Relaxed structures: CsI

Hydrostatic pressure was applied to CsI. The atoms and the lattice relaxed at each pressure.

CsI (Pm-3m), at 1.5 GPa, relaxed in r2SCAN (VASP):
{"group": "Pm-3m", "cell": {"a": 4.469}, "sites": [["Cs", "1a", 0, 0, 0], ["I", "1b", 0.5, 0.5, 0.5]]}

CsI (Pm-3m), at 1.5 GPa, relaxed in PBEsol+D3(BJ) (GPAW):
{"group": "Pm-3m", "cell": {"a": 4.29}, "sites": [["Cs", "1a", 0, 0, 0], ["I", "1b", 0.5, 0.5, 0.5]]}

CsI (Pm-3m), at 1.5 GPa, relaxed in LDA (CP2K):
{"group": "Pm-3m", "cell": {"a": 4.323}, "sites": [["Cs", "1a", 0, 0, 0], ["I", "1b", 0.5, 0.5, 0.5]]}

CsI (Pm-3m), at 3 GPa, relaxed in r2SCAN (VASP):
{"group": "Pm-3m", "cell": {"a": 4.372}, "sites": [["Cs", "1a", 0, 0, 0], ["I", "1b", 0.5, 0.5, 0.5]]}

CsI (Pm-3m), at 3 GPa, relaxed in PBEsol+D3(BJ) (GPAW):
{"group": "Pm-3m", "cell": {"a": 4.212}, "sites": [["Cs", "1a", 0, 0, 0], ["I", "1b", 0.5, 0.5, 0.5]]}

CsI (Pm-3m), at 3 GPa, relaxed in LDA (CP2K):
{"group": "Pm-3m", "cell": {"a": 4.247}, "sites": [["Cs", "1a", 0, 0, 0], ["I", "1b", 0.5, 0.5, 0.5]]}

CsI (Pm-3m), at 4.5 GPa, relaxed in r2SCAN (VASP):
{"group": "Pm-3m", "cell": {"a": 4.298}, "sites": [["Cs", "1a", 0, 0, 0], ["I", "1b", 0.5, 0.5, 0.5]]}

CsI (Pm-3m), at 4.5 GPa, relaxed in PBEsol+D3(BJ) (GPAW):
{"group": "Pm-3m", "cell": {"a": 4.15}, "sites": [["Cs", "1a", 0, 0, 0], ["I", "1b", 0.5, 0.5, 0.5]]}

CsI (Pm-3m), at 4.5 GPa, relaxed in LDA (CP2K):
{"group": "Pm-3m", "cell": {"a": 4.187}, "sites": [["Cs", "1a", 0, 0, 0], ["I", "1b", 0.5, 0.5, 0.5]]}
